Relaxed structures: Cd2SeTe

One point defect at a time was put into strained Cd2SeTe: Te vacancy; Se interstitial. The perfect cell has 32 atoms. Its lattice was held, and the atoms relaxed.

Cd2SeTe (P-4m2), under +2% of biaxial strain in the (001) plane, relaxed in PBEsol (GPAW):
{"group": "P-4m2", "cell": {"a": 4.547, "c": 6.038}, "sites": [["Cd", "2g", 0, 0.5, 0.2324], ["Se", "1b", 0.5, 0.5, 0], ["Te", "1d", 0, 0, 0.5]]}

A neutral Te vacancy in Cd2SeTe (P-4m2), under +2% of biaxial strain in the (001) plane, 32-atom cell, relaxed in PBEsol (GPAW):
{"group": "Fmm2", "cell": {"a": 18.188, "b": 18.188, "c": 12.077}, "sites": [["Cd", "8c", 0, 0.0777, 0.8787], ["Cd", "8c", 0, 0.132, 0.3747], ["Cd", "8d", 0.1279, 0, 0.1207], ["Cd", "8d", 0.1448, 0, 0.5906], ["Cd", "16e", 0.1187, 0.2471, 0.1225], ["Cd", "16e", 0.2462, 0.1294, 0.8882], ["Se", "16e", 0.1222, 0.1238, 0.0024], ["Se", "16e", 0.1241, 0.1276, 0.4979], ["Te", "4a", 0, 0, 0.2522], ["Te", "8b", 0.25, 0.25, 0.2464], ["Te", "8c", 0, 0.2304, 0.765], ["Te", "8d", 0.2473, 0, 0.7587]]}

A neutral Se interstitial in Cd2SeTe (P-4m2), under +2% of biaxial strain in the (001) plane, 32-atom cell, relaxed in PBEsol (GPAW):
{"group": "C2", "cell": {"a": 17.642, "b": 12.861, "c": 12.077, "beta": 133.2}, "sites": [["Cd", "4c", 0.1151, 0.6251, 0.2382], ["Cd", "4c", 0.1169, 0.1145, 0.2368], ["Cd", "4c", 0.1182, 0.3686, 0.9976], ["Cd", "4c", 0.1204, 0.8611, 0.9929], ["Cd", "4c", 0.1224, 0.112, 0.7343], ["Cd", "4c", 0.1263, 0.3629, 0.5133], ["Cd", "4c", 0.1513, 0.5946, 0.7688], ["Cd", "4c", 0.1571, 0.8793, 0.5441], ["Se", "2a", 0, 0.2419, 0], ["Se", "2a", 0, 0.7463, 0], ["Se", "2b", 0, 0.2402, 0.5], ["Se", "4c", 0.0776, 0.7746, 0.6333], ["Se", "4c", 0.2298, 0.5063, 0.224], ["Se", "4c", 0.234, 0.979, 0.24], ["Te", "4c", 0.0008, 0.4937, 0.2609], ["Te", "4c", 0.0058, 0.9853, 0.2667], ["Te", "4c", 0.2406, 0.2401, 0.9885], ["Te", "4c", 0.2454, 0.2387, 0.4951]]}
